Relaxed structures: SnSi3

A uniaxial stress strained SnSi3 along [010]. Positive strain is tensile. The atoms and the rest of the lattice relaxed, so that the only stress is the imposed one.

SnSi3 (Pmma), +1.5% uniaxial strain along [010], relaxed in PBE (VASP):
{"group": "Pmma", "cell": {"a": 3.977, "b": 4.144, "c": 11.594}, "sites": [["Si", "2e", 0.25, 0, 0.333], ["Si", "2e", 0.25, 0, 0.7817], ["Si", "2f", 0.25, 0.5, 0.4424], ["Sn", "2f", 0.25, 0.5, 0.9149]]}

SnSi3 (Pmma), +3% uniaxial strain along [010], relaxed in PBE (VASP):
{"group": "Pmma", "cell": {"a": 3.957, "b": 4.206, "c": 11.54}, "sites": [["Si", "2e", 0.25, 0, 0.3344], ["Si", "2e", 0.25, 0, 0.7817], ["Si", "2f", 0.25, 0.5, 0.4418], ["Sn", "2f", 0.25, 0.5, 0.9134]]}

SnSi3 (Pmma), +4.5% uniaxial strain along [010], relaxed in PBE (VASP):
{"group": "Pmma", "cell": {"a": 3.951, "b": 4.267, "c": 11.46}, "sites": [["Si", "2e", 0.25, 0, 0.3354], ["Si", "2e", 0.25, 0, 0.7819], ["Si", "2f", 0.25, 0.5, 0.4413], ["Sn", "2f", 0.25, 0.5, 0.9124]]}

SnSi3 (Pmma), +4.5% uniaxial strain along [010], other dimensions held, relaxed in PBE (VASP):
{"group": "Pmma", "cell": {"a": 3.994, "b": 4.267, "c": 11.634}, "sites": [["Si", "2e", 0.25, 0, 0.3345], ["Si", "2e", 0.25, 0, 0.7817], ["Si", "2f", 0.25, 0.5, 0.4418], ["Sn", "2f", 0.25, 0.5, 0.9131]]}
